Relaxed structures: HfTiO4

In HfTiO4, a fraction x of the Hf atoms was replaced by Zr. Every composition used one cell of 12 atoms with 2 of these sites, and the atoms and the lattice relaxed.

HfTiO4 (I-4m2), relaxed in PBE (VASP):
{"group": "I-4m2", "cell": {"a": 3.911, "c": 10.149}, "sites": [["Hf", "2a", 0, 0, 0], ["O", "4e", 0, 0, 0.212], ["O", "4f", 0, 0.5, 0.554], ["Ti", "2d", 0, 0.5, 0.75]]}

ZrTiO4 (I-4m2), relaxed in PBE (VASP):
{"group": "I-4m2", "cell": {"a": 3.919, "c": 10.263}, "sites": [["O", "4e", 0, 0, 0.2132], ["O", "4f", 0, 0.5, 0.5564], ["Ti", "2d", 0, 0.5, 0.75], ["Zr", "2a", 0, 0, 0]]}
